Relaxed structures: Ti

One point defect at a time was put into strained Ti: Ti vacancy; H interstitial. The perfect cell has 36 atoms. Its lattice was held, and the atoms relaxed.

Ti (P63/mmc), under +2.4% of biaxial strain in the (0001) plane, relaxed in PBE (VASP):
{"group": "P6_3/mmc", "cell": {"a": 3.004, "c": 4.562}, "sites": [["Ti", "2d", "1/3", "2/3", 0.75]]}

A neutral Ti vacancy in Ti (P63/mmc), under +2.4% of biaxial strain in the (0001) plane, 36-atom cell, relaxed in PBE (VASP):
{"group": "P-6m2", "cell": {"a": 9.013, "c": 9.123}, "sites": [["Ti", "1b", 0, 0, 0.5], ["Ti", "1c", "1/3", "2/3", 0], ["Ti", "1d", "1/3", "2/3", 0.5], ["Ti", "1e", "2/3", "1/3", 0], ["Ti", "1f", "2/3", "1/3", 0.5], ["Ti", "6l", 0.3363, 0.0068, 0], ["Ti", "6m", 0.0031, 0.3331, 0.5], ["Ti", "6n", 0.1095, 0.2191, 0.2464], ["Ti", "6n", 0.1104, 0.5552, 0.2486], ["Ti", "6n", 0.4429, 0.2215, 0.2523]]}

A neutral H interstitial in Ti (P63/mmc), under +2.4% of biaxial strain in the (0001) plane, 36-atom cell, relaxed in PBE (VASP):
{"group": "P-3m1", "cell": {"a": 9.013, "c": 9.123}, "sites": [["H", "1a", 0, 0, 0], ["Ti", "6i", 0.1106, 0.5553, 0.3745], ["Ti", "6i", 0.1106, 0.2213, 0.3747], ["Ti", "6i", 0.1121, 0.5561, 0.8743], ["Ti", "6i", 0.1142, 0.2283, 0.8755], ["Ti", "6i", 0.2223, 0.4446, 0.6238], ["Ti", "6i", 0.2231, 0.4461, 0.1261]]}
